Relaxed structures: Rb2Pt3S4

Biaxial strain was applied to Rb2Pt3S4 in the (001) plane. Positive strain is tensile. The atoms and the rest of the lattice relaxed, so that the only stress is the imposed one.

Rb2Pt3S4 (Fmmm), relaxed in LDA (SIESTA):
{"group": "Fmmm", "cell": {"a": 6.308, "b": 10.788, "c": 12.268}, "sites": [["Pt", "4a", 0, 0, 0], ["Pt", "8e", 0.25, 0.25, 0], ["Rb", "8i", 0, 0, 0.3493], ["S", "16m", 0, 0.1679, 0.1216]]}

Rb2Pt3S4 (Fmmm), -1% biaxial strain in the (001) plane, relaxed in PBEsol (VASP):
{"group": "Fmmm", "cell": {"a": 6.318, "b": 10.739, "c": 12.972}, "sites": [["Pt", "4a", 0, 0, 0], ["Pt", "8e", 0.25, 0.25, 0], ["Rb", "8i", 0, 0, 0.3488], ["S", "16m", 0, 0.168, 0.1146]]}

Rb2Pt3S4 (Fmmm), -1% biaxial strain in the (001) plane, relaxed in LDA (SIESTA):
{"group": "Fmmm", "cell": {"a": 6.245, "b": 10.68, "c": 12.403}, "sites": [["Pt", "4a", 0, 0, 0], ["Pt", "8e", 0.25, 0.25, 0], ["Rb", "8i", 0, 0, 0.349], ["S", "16m", 0, 0.1679, 0.1216]]}

Rb2Pt3S4 (Fmmm), -2% biaxial strain in the (001) plane, relaxed in PBEsol (VASP):
{"group": "Fmmm", "cell": {"a": 6.254, "b": 10.63, "c": 13.117}, "sites": [["Pt", "4a", 0, 0, 0], ["Pt", "8e", 0.25, 0.25, 0], ["Rb", "8i", 0, 0, 0.3487], ["S", "16m", 0, 0.168, 0.1147]]}

Rb2Pt3S4 (Fmmm), -2% biaxial strain in the (001) plane, relaxed in LDA (SIESTA):
{"group": "Fmmm", "cell": {"a": 6.181, "b": 10.572, "c": 12.537}, "sites": [["Pt", "4a", 0, 0, 0], ["Pt", "8e", 0.25, 0.25, 0], ["Rb", "8i", 0, 0, 0.3487], ["S", "16m", 0, 0.1678, 0.1217]]}

Rb2Pt3S4 (Fmmm), -3% biaxial strain in the (001) plane, relaxed in PBEsol (VASP):
{"group": "Fmmm", "cell": {"a": 6.19, "b": 10.522, "c": 13.266}, "sites": [["Pt", "4a", 0, 0, 0], ["Pt", "8e", 0.25, 0.25, 0], ["Rb", "8i", 0, 0, 0.3483], ["S", "16m", 0, 0.168, 0.1147]]}

Rb2Pt3S4 (Fmmm), -3% biaxial strain in the (001) plane, relaxed in LDA (SIESTA):
{"group": "Fmmm", "cell": {"a": 6.118, "b": 10.464, "c": 12.68}, "sites": [["Pt", "4a", 0, 0, 0], ["Pt", "8e", 0.25, 0.25, 0], ["Rb", "8i", 0, 0, 0.3482], ["S", "16m", 0, 0.1678, 0.1217]]}

Rb2Pt3S4 (Fmmm), -3% biaxial strain in the (001) plane, other dimensions held, relaxed in PBEsol (VASP):
{"group": "Fmmm", "cell": {"a": 6.19, "b": 10.522, "c": 12.833}, "sites": [["Pt", "4a", 0, 0, 0], ["Pt", "8e", 0.25, 0.25, 0], ["Rb", "8i", 0, 0, 0.3476], ["S", "16m", 0, 0.1682, 0.1183]]}

Rb2Pt3S4 (Fmmm), -3% biaxial strain in the (001) plane, other dimensions held, relaxed in LDA (SIESTA):
{"group": "Fmmm", "cell": {"a": 6.118, "b": 10.464, "c": 12.267}, "sites": [["Pt", "4a", 0, 0, 0], ["Pt", "8e", 0.25, 0.25, 0], ["Rb", "8i", 0, 0, 0.3492], ["S", "16m", 0, 0.1681, 0.1254]]}
